Relaxed structures: In2Sc3N5

In In2Sc3N5, every Sc atom was replaced by Al or Ga. Each began in the structure of In2Sc3N5, and the atoms and the lattice relaxed within its symmetry.

In2Al3N5 (R-3m), relaxed in PBEsol (VASP):
{"group": "R-3m", "cell": {"a": 3.031, "c": 37.663}, "sites": [["Al", "3a", 0, 0, 0], ["Al", "6c", 0, 0, 0.3948], ["In", "6c", 0, 0, 0.204], ["N", "3b", 0, 0, 0.5], ["N", "6c", 0, 0, 0.0907], ["N", "6c", 0, 0, 0.3027]]}

In2Ga3N5 (R-3m), unstable to distortion according to a learned potential, relaxed in PBEsol (VASP):
{"group": "R-3m", "cell": {"a": 3.108, "c": 38.268}, "sites": [["Ga", "3a", 0, 0, 0], ["Ga", "6c", 0, 0, 0.3962], ["In", "6c", 0, 0, 0.2029], ["N", "3b", 0, 0, 0.5], ["N", "6c", 0, 0, 0.0934], ["N", "6c", 0, 0, 0.3019]]}

In2Al3N5 (R-3m), held on the lattice of In2Sc3N5, relaxed in PBEsol (VASP):
{"group": "R-3m", "cell": {"a": 3.222, "c": 39.179}, "sites": [["Al", "3a", 0, 0, 0], ["Al", "6c", 0, 0, 0.3954], ["In", "6c", 0, 0, 0.2035], ["N", "3b", 0, 0, 0.5], ["N", "6c", 0, 0, 0.0914], ["N", "6c", 0, 0, 0.3024]]}
